Relaxed structures: Al2PSb

Biaxial strain was applied to Al2PSb in the (10-10) plane. Positive strain is tensile. Indices refer to the conventional cell of the ordered crystal (R3m). The atoms and the rest of the lattice relaxed, so that the only stress is the imposed one.

Al2PSb (R3m), relaxed in MS1 (VASP):
{"group": "R3m", "cell": {"a": 4.125, "c": 20.359}, "sites": [["Al", "3a", 0, 0, 0.0074], ["Al", "3a", 0, 0, 0.4916], ["P", "3a", 0, 0, 0.3748], ["Sb", "3a", 0, 0, 0.8761]]}

Al2PSb (R3m), relaxed in r2SCAN+rVV10 (VASP):
{"group": "R3m", "cell": {"a": 4.103, "c": 20.235}, "sites": [["Al", "3a", 0, 0, 0.5085], ["Al", "3a", 0, 0, 0.9924], ["P", "3a", 0, 0, 0.6255], ["Sb", "3a", 0, 0, 0.1237]]}

Al2PSb (R3m), -1.5% biaxial strain in the (10-10) plane, relaxed in r2SCAN (VASP):
{"group": "Cm", "cell": {"a": 7.194, "b": 4.051, "c": 7.093, "beta": 110.21}, "sites": [["Al", "2a", 0.008, 0, 0.0239], ["Al", "2a", 0.4934, 0, 0.4754], ["P", "2a", 0.373, 0, 0.1223], ["Sb", "2a", 0.3755, 0.5, 0.6283]]}

Al2PSb (R3m), -1.5% biaxial strain in the (10-10) plane, relaxed in MS1 (VASP):
{"group": "Cm", "cell": {"a": 7.213, "b": 4.063, "c": 7.12, "beta": 110.16}, "sites": [["Al", "2a", 0.008, 0, 0.0236], ["Al", "2a", 0.4934, 0, 0.4754], ["P", "2a", 0.3733, 0, 0.1229], ["Sb", "2a", 0.3754, 0.5, 0.6281]]}

Al2PSb (R3m), -1.5% biaxial strain in the (10-10) plane, relaxed in r2SCAN+rVV10 (VASP):
{"group": "Cm", "cell": {"a": 7.179, "b": 4.042, "c": 7.08, "beta": 110.22}, "sites": [["Al", "2a", 0.0081, 0, 0.0242], ["Al", "2a", 0.4934, 0, 0.4751], ["P", "2a", 0.3728, 0, 0.122], ["Sb", "2a", 0.3757, 0.5, 0.6287]]}

Al2PSb (R3m), -3% biaxial strain in the (10-10) plane, relaxed in r2SCAN (VASP):
{"group": "Cm", "cell": {"a": 7.269, "b": 3.99, "c": 7.026, "beta": 111.1}, "sites": [["Al", "2a", 0.0089, 0, 0.0256], ["Al", "2a", 0.4952, 0, 0.4761], ["P", "2a", 0.3713, 0, 0.1205], ["Sb", "2a", 0.3746, 0.5, 0.6278]]}

Al2PSb (R3m), -3% biaxial strain in the (10-10) plane, relaxed in PBEsol (VASP):
{"group": "Cm", "cell": {"a": 7.27, "b": 3.983, "c": 7.019, "beta": 111.19}, "sites": [["Al", "2a", 0.0092, 0, 0.0267], ["Al", "2a", 0.4955, 0, 0.4757], ["P", "2a", 0.3704, 0, 0.1192], ["Sb", "2a", 0.3749, 0.5, 0.6284]]}

Al2PSb (R3m), -3% biaxial strain in the (10-10) plane, relaxed in MS1 (VASP):
{"group": "Cm", "cell": {"a": 7.287, "b": 4.001, "c": 7.052, "beta": 111.03}, "sites": [["Al", "2a", 0.0086, 0, 0.0251], ["Al", "2a", 0.4952, 0, 0.4761], ["P", "2a", 0.3717, 0, 0.1212], ["Sb", "2a", 0.3745, 0.5, 0.6275]]}

Al2PSb (R3m), -3% biaxial strain in the (10-10) plane, relaxed in r2SCAN+rVV10 (VASP):
{"group": "Cm", "cell": {"a": 7.256, "b": 3.98, "c": 7.014, "beta": 111.13}, "sites": [["Al", "2a", 0.009, 0, 0.026], ["Al", "2a", 0.4953, 0, 0.4758], ["P", "2a", 0.371, 0, 0.1201], ["Sb", "2a", 0.3748, 0.5, 0.6281]]}

Al2PSb (R3m), -4.5% biaxial strain in the (10-10) plane, relaxed in r2SCAN (VASP):
{"group": "Cm", "cell": {"a": 7.35, "b": 3.928, "c": 6.961, "beta": 112.04}, "sites": [["Al", "2a", 0.0096, 0, 0.0275], ["Al", "2a", 0.4973, 0, 0.4769], ["P", "2a", 0.3693, 0, 0.1185], ["Sb", "2a", 0.3738, 0.5, 0.6271]]}

Al2PSb (R3m), -4.5% biaxial strain in the (10-10) plane, relaxed in PBEsol (VASP):
{"group": "Cm", "cell": {"a": 7.361, "b": 3.921, "c": 6.957, "beta": 112.18}, "sites": [["Al", "2a", 0.0104, 0, 0.0296], ["Al", "2a", 0.4979, 0, 0.4759], ["P", "2a", 0.3676, 0, 0.1164], ["Sb", "2a", 0.3741, 0.5, 0.628]]}

Al2PSb (R3m), -4.5% biaxial strain in the (10-10) plane, relaxed in MS1 (VASP):
{"group": "Cm", "cell": {"a": 7.366, "b": 3.939, "c": 6.986, "beta": 111.95}, "sites": [["Al", "2a", 0.0093, 0, 0.027], ["Al", "2a", 0.4973, 0, 0.4769], ["P", "2a", 0.3696, 0, 0.1193], ["Sb", "2a", 0.3738, 0.5, 0.6268]]}

Al2PSb (R3m), -4.5% biaxial strain in the (10-10) plane, relaxed in r2SCAN+rVV10 (VASP):
{"group": "Cm", "cell": {"a": 7.339, "b": 3.919, "c": 6.95, "beta": 112.08}, "sites": [["Al", "2a", 0.0098, 0, 0.028], ["Al", "2a", 0.4975, 0, 0.4767], ["P", "2a", 0.3688, 0, 0.118], ["Sb", "2a", 0.374, 0.5, 0.6273]]}

Al2PSb (R3m), -4.5% biaxial strain in the (10-10) plane, other dimensions held, relaxed in r2SCAN (VASP):
{"group": "Cm", "cell": {"a": 7.124, "b": 3.928, "c": 6.877, "beta": 110.2}, "sites": [["Al", "2a", 0.0107, 0, 0.027], ["Al", "2a", 0.4948, 0, 0.4749], ["P", "2a", 0.3707, 0, 0.1187], ["Sb", "2a", 0.3737, 0.5, 0.6294]]}

Al2PSb (R3m), -4.5% biaxial strain in the (10-10) plane, other dimensions held, relaxed in PBEsol (VASP):
{"group": "Cm", "cell": {"a": 7.111, "b": 3.921, "c": 6.866, "beta": 110.2}, "sites": [["Al", "2a", 0.0115, 0, 0.0287], ["Al", "2a", 0.4949, 0, 0.4739], ["P", "2a", 0.3697, 0, 0.1169], ["Sb", "2a", 0.3739, 0.5, 0.6305]]}

Al2PSb (R3m), -4.5% biaxial strain in the (10-10) plane, other dimensions held, relaxed in MS1 (VASP):
{"group": "Cm", "cell": {"a": 7.144, "b": 3.939, "c": 6.904, "beta": 110.18}, "sites": [["Al", "2a", 0.0105, 0, 0.0266], ["Al", "2a", 0.4948, 0, 0.4749], ["P", "2a", 0.3711, 0, 0.1194], ["Sb", "2a", 0.3736, 0.5, 0.6291]]}

Al2PSb (R3m), -4.5% biaxial strain in the (10-10) plane, other dimensions held, relaxed in r2SCAN+rVV10 (VASP):
{"group": "Cm", "cell": {"a": 7.107, "b": 3.919, "c": 6.863, "beta": 110.19}, "sites": [["Al", "2a", 0.0111, 0, 0.0274], ["Al", "2a", 0.4947, 0, 0.4746], ["P", "2a", 0.3706, 0, 0.1183], ["Sb", "2a", 0.3737, 0.5, 0.6297]]}
